CaZnCdTeO6 (R3)

CaZnCdTeO6 was built from CaZn2TeO6 (R3) by replacing 50% of the Zn by Cd in an ordered pattern.

Method
PBEsol: plane-wave DFT (VASP), gave the structure
HSE06: hybrid DFT (VASP), relaxed for itself
SevenNet-0: machine-learned potential, relaxed for itself

Computing times, on virtual CPUs of a shared Intel Xeon server
Method | k-points | One run
PBEsol (VASP) | 5×5×5 | not given
r2SCAN (GPAW) | 5×5×5 | 4.6 min on 6 CPUs
TASK (GPAW) | 5×5×5 | 6.6 min on 2 CPUs
CAM-B3LYP (VASP) | 3×3×3 | not given
HSE06 (VASP) | 3×3×3 | not given
SevenNet-0 | n/a | under 1 s on 1 CPU
One run is the wall time to compute the 10-atom cell from scratch, at fixed geometry with those k-points, plus any analysis of its bands, orbitals and charges, which differs between methods. Semilocal runs correct the energies, forces and stresses of CAM-B3LYP (VASP) and HSE06 (VASP) for a coarse k-mesh, and a single run's time leaves them out.

Spin-orbit coupling is left out of the properties listed below, though the crystal holds Te. The HSE06 k-mesh is coarse, which can put its gap about 0.05 eV off.

Structure
The crystal is trigonal, R3 (No. 146, hexagonal axes), with a = 5.521 Å, c = 14.173 Å. Its sites are O 9b (0.0346, 0.3611, 0.1042), 9b (0.0570, 0.6530, 0.2644); Ca 3a (0, 0, 0.0038); Cd 3a (0, 0, 0.2285); Zn 3a (0, 0, 0.7223); Te 3a (0, 0, 0.5089). Ca has 6 O at 2.24 to 2.38 Å; Zn has 6 O at 2.08 to 2.31 Å; Cd has 6 O at 2.15 to 2.60 Å.

Properties
Property | PBEsol | HSE06 | SevenNet-0
Band gap (eV) | 1.72 | 3.61 | n/a
Formation energy (eV/atom) | −1.654 | −1.640 | −1.602
Volume per atom (Å³) | 12.47 | 12.50 | 12.97
Mean static permittivity | 16.7 | n/a | n/a
Bulk modulus (GPa) | 135 | n/a | 122
Harmonic-mean electron mass (m_e) | 0.296 | 0.319 | n/a

In PBEsol the gap is indirect; the valence edge is mainly O p. CAM-B3LYP typically makes a semiconductor's gap 2.5 eV too wide. The hybrid CAM-B3LYP in the program VASP disagrees on the band gap, giving 6.70 eV.

Stability
At 0 K, PBEsol finds no imaginary vibration at the zone centre. Its PBEsol energy of mixing from CaZn2TeO6 and CaCd2TeO6 in the R3 structure is +31 meV/atom.